Computed properties of Fe2Co2PdPtMn2 (R3m)

This crystal was built from FeCoPtNi (R3m; itself made from Ni3Fe by substitution) by making a 1 + 1 superlattice of Pt and Pd (0001) planes, then replacing Ni by Mn.

How was it computed?
We optimised the atoms and lattice with plane-wave PBE, keeping the symmetry. We then ran r2SCAN+rVV10 on the result. For comparison we relaxed it with the machine-learned potential MACE-MPA-0.

Computing times, on virtual CPUs of a shared Intel Xeon (Granite Rapids) server
Method | k-points | One run
PBE | 8×8×8 | 1.8 min on 8 CPUs
r2SCAN+rVV10 | 8×8×8 | 6.3 min on 1 CPU
MACE-MPA-0 | n/a | under 1 s on 1 CPU
One run is the wall time to compute the 8-atom cell from scratch, at fixed geometry with those k-points, plus any analysis of its bands, orbitals and charges, which differs between methods.

The formation energy's elemental references include antiferromagnetic fcc Mn. Bulk Fe2Co2PdPtMn2 was computed with parallel spins. At its relaxed geometry under PBE, the lower of two antiparallel starts ends within 15 meV per magnetic atom, so the true order is left open.

Where are the atoms?
{"space_group": "R3m (No. 160, hexagonal axes)", "abc_angstrom": [2.751, 2.751, 49.05], "angles": [90, 90, 120], "sites": [["Fe", "3a", 0, 0, 0.0031], ["Fe", "3a", 0, 0, 0.5027], ["Co", "3a", 0, 0, 0.3742], ["Co", "3a", 0, 0, 0.8738], ["Mn", "3a", 0, 0, 0.7476], ["Mn", "3a", 0, 0, 0.2471], ["Pd", "3a", 0, 0, 0.1258], ["Pt", "3a", 0, 0, 0.6257]]}

What is known of its stability?
At 0 K, MACE-MPA-0 finds no imaginary vibration at the zone centre. In PBE it is unstable against its elements.

What does the calculation predict?
Property | Method and value
Formation energy (eV/atom) | PBE gives 0.055, MACE-MPA-0 gives 0.044
Spin moment per atom (μB) | PBE gives 2.11, r2SCAN+rVV10 gives 2.22
Volume per atom (Å³) | PBE gives 13.39, MACE-MPA-0 gives 13.26
Bulk modulus (GPa) | MACE-MPA-0 gives 137

It has no band gap in PBE.